Relaxed structures: WMoSi4

Films of WMoSi4 with (110) faces were cut to different thicknesses. Each has the bulk's composition, and bare surfaces. Indices refer to the conventional cell of the ordered crystal (Cmme). On the tetragonal axes of the simpler crystal in which Mo and W aren't told apart, (110) is of the type {112}. The in-plane lattice was held at the bulk's, and all atoms relaxed.

The (110) surface of WMoSi4 (Cmme), 3.9 Å film, relaxed in PBEsol (Quantum ESPRESSO):
12
Lattice="9.0416 0 0 0 4.5155 0 0 0 16.253" pbc="T T F"
Si 1.128 1.182 6.186
Si 5.73 0.986 6.549
Mo 3.395 1.679 7.154
W 8.023 1.57 7.464
Si 1.184 3.021 7.636
Si 5.623 2.829 8.046
Si 3.419 3.938 8.207
Si 7.858 3.746 8.617
W 1.019 0.682 8.789
Mo 5.647 0.573 9.099
Si 3.312 1.266 9.704
Si 7.914 1.069 10.067
